CdSnP2 (Amm2)

CdSnP2 was modelled from CdSnP2 (I-42d) by rearranging the Cd and Sn atoms into a pattern of space group Amm2.

How was it computed?
Structure relaxed by r2SCAN in the program VASP. Also run on that structure: the hybrid HSE06 (VASP). Relaxed separately: PBEsol (VASP).

Computing times, on virtual CPUs of a shared Intel Xeon server
Method | k-points | One run
r2SCAN (VASP) | 5×5×4 | not given
r2SCAN (GPAW) | 5×5×4 | 13 min on 8 CPUs
PBEsol (VASP) | 5×5×4 | not given
mTASK (VASP) | 5×5×4 | not given
HSE06 (VASP) | 6×6×4 | not given
One run is the wall time to compute the 16-atom cell from scratch, at fixed geometry with those k-points, plus any analysis of its bands, orbitals and charges, which differs between methods. HSE06 (VASP) takes its exact exchange from every second k-point along each axis.

The formation energy's elemental references include orthorhombic P. HSE06 tends to make a metal's bands too wide and its moments too large, so a GGA is often nearer to measurement. The density of states is a broadened average over interpolated bands, and can be 20% or more from the value at the Fermi level itself.

What does the calculation predict?
Method | Formation energy (eV/atom) | Volume per atom (Å³) | Density of states within 0.4 eV of E_F (states/eV per atom)
r2SCAN | −0.087 | 25.79 | 0.13
HSE06 | n/a | n/a | 0.07
PBEsol | −0.014 | 25.33 | 0.16

It has no band gap in r2SCAN. It has none in HSE06 either.

What has been measured?
A sample of this composition has been made, with a cell that fits I-42d (quoted by Martinez et al., 2015).

What is known of its stability?
At 0 K, the machine-learned potential SevenNet-0 finds no imaginary vibration at the zone centre. In r2SCAN another ordering, of space group I-42d, lies 82 meV/atom lower.

Where are the atoms?
data_CdSnP2
_symmetry_space_group_name_H-M 'Amm2'
_symmetry_Int_Tables_number 38
_cell_length_a 8.385
_cell_length_b 8.329
_cell_length_c 11.818
_cell_angle_alpha 90
_cell_angle_beta 90
_cell_angle_gamma 90
loop_
_atom_site_label
_atom_site_fract_x
_atom_site_fract_y
_atom_site_fract_z
P1 0.5 0 0.622
P2 0 0 0.1277
P3 0.249 0.2544 0.3774
P4 0.5 0 0.1208
P5 0 0 0.6321
Cd1 0.5 0.2365 0.2449
Sn1 0 0.235 0.26
Cd2 0.2535 0 0.0101
Sn2 0.2548 0 0.4938